Crystal record: Ru3Co2Ni (P4/mmm)

This crystal was modelled from Fe3Co2Ni (P4/mmm; itself made from CoFe by substitution) by replacing Fe by Ru.

Structure relaxed by PBE in a DFT program. Also run on that structure: r2SCAN. Relaxed separately: the machine-learned potential SevenNet-l3i5.

Computing times, on virtual CPUs of a shared Intel Xeon (Granite Rapids) server
Method | k-points | One run
PBE | 13×13×4 | 2 min on 2 CPUs
r2SCAN | 13×13×4 | 2.5 min on 2 CPUs
SevenNet-l3i5 | n/a | under 1 s on 1 CPU
One run is the wall time to compute the 6-atom cell from scratch, at fixed geometry with those k-points, plus any analysis of its bands, orbitals and charges, which differs between methods.

A machine-learned potential finds that this structure, once disturbed, distorts and gains at least 195 meV per atom. The density of states is a broadened average over interpolated bands, and can be 20% or more from the value at the Fermi level itself. Bulk Ru3Co2Ni was computed with parallel spins. At its relaxed geometry under PBE, the lower of two antiparallel starts ends within 15 meV per magnetic atom, so the true order is left open.

Property | PBE | SevenNet-l3i5 | r2SCAN
Formation energy (eV/atom) | 0.304 | 0.174 | n/a
Spin moment per atom (μB) | 0.61 | n/a | 1.21
Volume per atom (Å³) | 12.51 | 12.07 | n/a
Bulk modulus (GPa) | n/a | 225 | n/a
Density of states at E_F (states/eV per atom) | 1.51 | n/a | 1.09
Highest phonon at Γ (cm⁻¹) | 221 | 246 | n/a

It has no band gap in PBE, and the states at the Fermi level are mainly Ru d and Co d.

At 0 K, PBE finds no imaginary vibration at the zone centre, though SevenNet-l3i5 finds it unstable, with imaginary vibration in a supercell of 24 atoms (down to 96i cm⁻¹). In PBE it is unstable against its elements.

The crystal is tetragonal (P4/mmm). Its primitive cell in extended XYZ format, in Å:
6
Lattice="3.0298 0 0 0 3.0298 0 0 0 8.1771" pbc="T T T"
Ru 0 0 6.814
Ru 0 0 4.089
Ru 0 0 1.363
Co 1.515 1.515 5.432
Co 1.515 1.515 2.745
Ni 1.515 1.515 0